C10H4Cl2N4Se4 (P21/c)

C10H4Cl2N4Se4 was derived from C10H4Cl2N4S4 (P21/c) by replacing S by Se.

HSE06+D3: hybrid DFT (VASP), gave the structure
r2SCAN+D3(BJ): meta-GGA DFT (our DFT code), relaxed for itself
PET-OMat-S+D3(BJ): machine-learned potential, relaxed for itself

Computing times, on virtual CPUs of a shared AMD EPYC server
Method | k-points | One run
HSE06+D3 (VASP) | 4×1×2 | not given
r2SCAN+D3(BJ) (our DFT code) | 7×1×3 | 83 s on 2 CPUs
r2SCAN+D3(BJ)-ATM (our DFT code) | 7×1×3 | 46 s on 2 CPUs
B3PW91 (VASP) | 4×1×2 | not given
PET-OMat-S+D3(BJ) | n/a | 1.1 s on 1 CPU
One run is the wall time to compute the 48-atom cell from scratch, at fixed geometry with those k-points, plus any analysis of its bands, orbitals and charges, which differs between methods. Semilocal runs correct the energies, forces and stresses of HSE06+D3 (VASP) for a coarse k-mesh, and a single run's time leaves them out.

The formation energy's elemental references include diamond-cubic C. HSE06+D3 (VASP): In tests on layered crystals, this functional mostly had a layer's own lattice within 1%, but put the layers 2 to 3% too far apart. The HSE06+D3 k-mesh is coarse, which can put its gap about 0.05 eV off.

The crystal is monoclinic, P21/c (No. 14), with a = 4.150 Å, b = 24.480 Å, c = 8.193 Å, β = 117.9°. Its sites are H 4e (0.430, 0.0772, 0.087), 4e (0.439, 0.0168, 0.328); C 4e (0.003, 0.8480, 0.423), 4e (0.002, 0.3803, 0.230), 4e (0.233, 0.0444, 0.049), 4e (0.013, 0.9647, 0.138), 4e (0.244, 0.0099, 0.185); N 4e (0.025, 0.9318, 0.278), 4e (0.029, 0.7963, 0.438); Se 4e (0.032, 0.3343, 0.427), 4e (0.040, 0.7570, 0.254); Cl 4e (0.021, 0.1151, 0.404).

At 0 K, rVV10 in our DFT code finds no imaginary vibration at the zone centre. In r2SCAN+D3(BJ) it is unstable against its elements.

Band gap (eV): HSE06+D3 gives 2.18, r2SCAN+D3(BJ) gives 1.36
Formation energy (eV/atom): r2SCAN+D3(BJ) gives 0.122, PET-OMat-S+D3(BJ) gives 0.112
Volume per atom (Å³): HSE06+D3 gives 15.32, r2SCAN+D3(BJ) gives 14.53, PET-OMat-S+D3(BJ) gives 14.26
Bulk modulus (GPa): PET-OMat-S+D3(BJ) gives 14

In HSE06+D3 the valence edge is mainly Se p; the conduction edge is mainly N p and C p.